Ag4SeF2 (P2/m)

This crystal was modelled from Ag4SF2 (I4/mmm) by replacing S by Se, then relaxing it anew from a structure of space group P2/m.

Method
r2SCAN: meta-GGA DFT (VASP), gave the structure
PBEsol: plane-wave DFT (VASP), relaxed for itself
SevenNet-l3i5: machine-learned potential, relaxed for itself

Computing times, on virtual CPUs of a shared Intel Xeon server
Method | k-points | One run
r2SCAN (VASP) | 7×11×7 | not given
r2SCAN (GPAW) | 7×11×7 | 5.2 min on 8 CPUs
PBEsol (VASP) | 7×11×7 | not given
MS-B86bl (VASP) | 7×11×7 | not given
M06-SX (VASP) | 4×6×4 | not given
HSE06 (VASP) | 6×10×6 | not given
SevenNet-l3i5 | n/a | under 1 s on 1 CPU
One run is the wall time to compute the 7-atom cell from scratch, at fixed geometry with those k-points, plus any analysis of its bands, orbitals and charges, which differs between methods. HSE06 (VASP) takes its exact exchange from every second k-point along each axis.

A machine-learned potential finds that this structure, once disturbed, distorts and gains at least 52 meV per atom. The density of states is a broadened average over interpolated bands, and can be 20% or more from the value at the Fermi level itself.

Structure
data_Ag4SeF2
_symmetry_space_group_name_H-M 'P2/m'
_symmetry_Int_Tables_number 10
_cell_length_a 6.438
_cell_length_b 3.212
_cell_length_c 6.73
_cell_angle_alpha 90
_cell_angle_beta 109.82
_cell_angle_gamma 90
loop_
_atom_site_label
_atom_site_fract_x
_atom_site_fract_y
_atom_site_fract_z
F1 0.5622 0.5 0.3131
Se1 0 0 0
Ag1 0.1768 0 0.6981
Ag2 0.2084 0.5 0.3302

Properties
Property | r2SCAN | PBEsol | SevenNet-l3i5
Formation energy (eV/atom) | −0.676 | −0.535 | −0.590
Volume per atom (Å³) | 18.70 | 17.98 | 20.11
Density of states at E_F (states/eV per atom) | 0.13 | 0.14 | n/a

It has no band gap in r2SCAN. It has none in HSE06 either.

Stability
At 0 K, SevenNet-l3i5 finds almost no stiffness against one strain. In r2SCAN another structure, of space group P21/m, lies 30 meV/atom lower.